Relaxed structures: Y2IrNiAl

One point defect at a time was put into Y2IrNiAl: Ni vacancy; Y vacancy; Ir vacancy. The perfect cell has 30 atoms. Its lattice was held, and the atoms relaxed.

A neutral Ni vacancy in Y2IrNiAl (Imm2), 30-atom cell, relaxed in r2SCAN:
29
Lattice="-8.2946 0 0 0 8.4637 0 2.0736 -4.2318 -8.3104" pbc="T T T"
Ni -4.141 0 -6.922
Ni -0.006 0 -6.927
Ir -6.226 4.232 -6.909
Ir -2.068 4.232 -6.766
Y -4.15 -2.536 -5.576
Y 0.002 -2.533 -5.579
Y -4.15 2.536 -5.576
Y 0.002 2.533 -5.579
Al -6.222 0 -5.537
Al -2.072 0 -5.536
Ni -2.071 4.232 -4.173
Ir -4.162 0 -4.022
Ir 0.016 0 -4.02
Y -6.222 1.71 -2.772
Y -2.074 1.712 -2.796
Y -6.222 6.754 -2.772
Y -2.074 6.751 -2.796
Al -4.109 4.232 -2.72
Al -0.039 4.232 -2.72
Ni -4.155 0 -1.42
Ni 0.009 0 -1.443
Ir -6.219 4.232 -1.215
Ir -2.076 4.232 -1.182
Al -6.197 0 -0.029
Al -2.097 0 -0.039
Y -8.29 2.532 -0.009
Y -4.151 2.525 -0.012
Y -8.29 5.932 -0.009
Y -4.151 5.938 -0.012

A neutral Ni vacancy in Y2IrNiAl (Imm2), 30-atom cell, relaxed in PBEsol:
29
Lattice="-8.2513 0 0 0 8.383 0 2.0628 -4.1915 -8.2253" pbc="T T T"
Ni -0.005 0 -6.858
Ni -4.12 0 -6.845
Ir -6.191 4.191 -6.797
Ir -2.06 4.191 -6.695
Y -4.129 -2.505 -5.52
Y 0.001 -2.502 -5.522
Al -6.191 0 -5.488
Al -2.06 0 -5.482
Y -4.129 2.505 -5.52
Y 0.001 2.502 -5.522
Ni -2.06 4.191 -4.138
Ir -4.141 0 -3.967
Ir 0.017 0 -3.962
Y -6.189 1.71 -2.753
Y -2.064 1.705 -2.769
Y -6.189 6.673 -2.753
Y -2.064 6.678 -2.769
Al -4.107 4.191 -2.711
Al -0.018 4.191 -2.711
Ni -4.135 0 -1.412
Ni 0.009 0 -1.422
Ir -6.187 4.191 -1.165
Ir -2.064 4.191 -1.177
Al -6.17 0 -0.035
Al -2.082 0 -0.041
Y -4.125 2.495 -0.016
Y 0 2.499 -0.013
Y -4.125 5.888 -0.016
Y 0 5.884 -0.013

A neutral Y vacancy in Y2IrNiAl (Imm2), 30-atom cell, relaxed in r2SCAN:
29
Lattice="-8.2946 0 0 0 8.4637 0 2.0736 -4.2318 -8.3104" pbc="T T T"
Al -4.13 -4.16 -8.3
Y -6.228 -1.45 -8.268
Ni -4.093 -0.069 -6.923
Ni -0.063 -0.071 -6.918
Ir -6.218 4.438 -6.909
Ir -2.072 4.157 -6.802
Y -4.283 2.496 -5.69
Y 0.151 2.5 -5.726
Y -4.153 -2.571 -5.484
Y 0.003 -2.581 -5.521
Al -6.194 -0.066 -5.472
Al -2.097 0.004 -5.513
Ni -6.221 4.219 -4.181
Ni -2.076 4.199 -4.222
Ir 0 -0.012 -4.078
Ir -4.144 -0.042 -3.989
Y -6.266 1.667 -2.771
Y -2.026 1.692 -2.821
Al -4.146 4.211 -2.803
Al -0.005 4.204 -2.791
Y -6.358 6.759 -2.608
Y -1.954 6.771 -2.647
Ni -4.146 -0.045 -1.416
Ni 0 0.187 -1.311
Ir -6.155 4.171 -1.322
Ir -2.141 4.178 -1.336
Al -2.088 0.076 -0.007
Y -4.145 2.559 -0.016
Y -4.142 5.893 -0.01

A neutral Y vacancy in Y2IrNiAl (Imm2), 30-atom cell, relaxed in PBEsol:
29
Lattice="-8.2513 0 0 0 8.383 0 2.0628 -4.1915 -8.2253" pbc="T T T"
Al -4.119 -4.13 -8.223
Y -6.193 -1.49 -8.192
Ni -4.079 -0.068 -6.868
Ni -0.052 -0.068 -6.864
Ir -6.186 4.378 -6.8
Ir -2.062 4.116 -6.717
Y 0.14 2.469 -5.659
Y -4.256 2.464 -5.632
Y -0.01 -2.541 -5.467
Al -2.081 0.006 -5.468
Y -4.118 -2.534 -5.435
Al -6.17 -0.066 -5.442
Ni -2.061 4.164 -4.169
Ni -6.191 4.198 -4.147
Ir 0.001 0 -4.007
Ir -4.125 -0.04 -3.941
Y -6.218 1.67 -2.754
Y -2.032 1.691 -2.797
Al -4.124 4.176 -2.774
Al -0.003 4.169 -2.753
Y -6.311 6.689 -2.602
Y -1.952 6.702 -2.629
Ni -4.125 -0.042 -1.396
Ni 0 0.178 -1.326
Ir -6.129 4.139 -1.276
Ir -2.123 4.144 -1.283
Al -2.067 0.066 -0.011
Y -4.124 2.516 -0.021
Y -4.123 5.847 -0.013

A neutral Ir vacancy in Y2IrNiAl (Imm2), 30-atom cell, relaxed in r2SCAN:
29
Lattice="-8.2946 0 0 0 8.4637 0 2.0736 -4.2318 -8.3104" pbc="T T T"
Y -2.069 -1.719 -8.308
Y -2.069 1.719 -8.308
Ni -0.004 0 -6.956
Ni -4.144 0 -6.936
Ir -2.084 4.232 -6.786
Al -6.216 0 -5.567
Al -2.081 0 -5.554
Y -4.161 -2.524 -5.519
Y 0.016 -2.525 -5.534
Y -4.161 2.524 -5.519
Y 0.016 2.525 -5.534
Ni -2.075 4.232 -4.196
Ir -0.024 0 -4.074
Ni -6.218 4.232 -4.097
Ir -4.127 0 -4.025
Y -6.23 1.703 -2.779
Y -2.064 1.702 -2.771
Al -0.001 4.232 -2.778
Y -6.23 6.76 -2.779
Y -2.064 6.762 -2.771
Al -4.145 4.232 -2.745
Ni -4.143 0 -1.466
Ni 0 0 -1.445
Ir -2.047 4.232 -1.264
Ir -6.246 4.232 -1.192
Al -6.182 0 -0.061
Al -2.111 0 -0.051
Y -0.004 2.528 -0.031
Y -0.004 5.936 -0.031

A neutral Ir vacancy in Y2IrNiAl (Imm2), 30-atom cell, relaxed in PBEsol:
29
Lattice="-8.2513 0 0 0 8.383 0 2.0628 -4.1915 -8.2253" pbc="T T T"
Ni -4.123 0 -6.867
Ni -0.004 0 -6.884
Ir -2.071 4.191 -6.709
Y -4.141 -2.499 -5.466
Y 0.018 -2.5 -5.479
Al -6.183 0 -5.511
Al -2.071 0 -5.504
Y -4.141 2.499 -5.466
Y 0.018 2.5 -5.479
Ni -2.063 4.191 -4.15
Ni -6.185 4.191 -4.084
Ir -4.109 0 -3.978
Ir -0.021 0 -4.028
Al 0 4.191 -2.753
Y -6.195 1.692 -2.748
Y -2.055 1.691 -2.745
Al -4.123 4.191 -2.722
Y -6.195 6.691 -2.748
Y -2.055 6.692 -2.745
Ni -4.123 0 -1.44
Ni -0.001 0 -1.445
Ir -6.214 4.191 -1.179
Ir -2.037 4.191 -1.233
Al -6.168 0 -0.049
Al -2.083 0 -0.044
Y -4.121 2.484 0
Y -0.004 2.493 -0.028
Y -4.121 5.899 0
Y -0.004 5.89 -0.028
